Orthorhombic La2RhPd from first principles

La2RhPd was built from La2RuPd (Amm2) by replacing Ru by Rh.

Our DFT code relaxed the cell in r2SCAN, with our DFT code's soft PAW datasets, plane waves to 500 eV, Gaussian smearing of 0.1 eV. A copy was also relaxed with the hybrid HSE06 (our DFT code).

Computing times, on virtual CPUs of a shared Intel Xeon server
Method | k-points | One run
r2SCAN (our DFT code) | 8×10×10 | 3.5 min on 1 CPU
OFR2 (VASP) | 8×10×10 | not given
r2SCAN+D3(BJ) (our DFT code) | 8×10×10 | 2 min on 1 CPU
HSE06 (our DFT code) | 7×8×8 | 2.4 min on 4 CPUs
HISS (our DFT code) | 7×8×8 | 3.2 min on 4 CPUs
One run is the wall time to compute the 4-atom cell from scratch, at fixed geometry with those k-points, plus any analysis of its bands, orbitals and charges, which differs between methods.

The plasma energy is the unscreened one, from the bands' slopes on the Fermi surface, which was sampled on a fine grid of its own, and not on the k-mesh. It is not the plasmon's energy, which is shifted by transitions between bands. Among metals that have been measured, Drude fits to optical data mostly come within 10% of such values for simple and noble metals. They are up to about 40% lower for transition metals and their compounds, and lower still for strongly correlated ones. The mean over directions is a root mean square. The resistivity is only the part that phonons cause in a perfect, ordered crystal, by the Boltzmann equation with harmonic phonons and no thermal expansion. In tests, half of 74 compounds measured 1.1 to 2 times r2SCAN's value, or 1.2 to 2.1 times PBEsol's, in part from their defects. A quarter measured more, carbides often several times as much, and a few about a third less than was computed. The mean over directions is the inverse of the mean conductivity, and is near a polycrystal's value. HSE06 tends to make a metal's bands too wide and its moments too large, so a GGA is often nearer to measurement.

Property | r2SCAN | HSE06
Formation energy (eV/atom) | −0.825 | −0.929
Volume per atom (Å³) | 24.52 | 24.57
Resistivity from phonons at 300 K (mean over directions), in μΩ cm | 31.4 | n/a
Drude plasma energy (mean over directions), in eV | 4.41 | n/a

It has no band gap in r2SCAN. It has none in HSE06 or HISS either.

At 0 K, r2SCAN finds no imaginary vibration in a supercell of 192 atoms.

The crystal is orthorhombic (Amm2). Its primitive cell in extended XYZ format, in Å:
4
Lattice="4.4286 0 0 0 1.9998 5.5373 0 -1.9998 5.5373" pbc="T T T"
Rh 0 0 2.784
Pd 2.214 0 4.809
La 0 0 10.981
La 2.214 0 7.93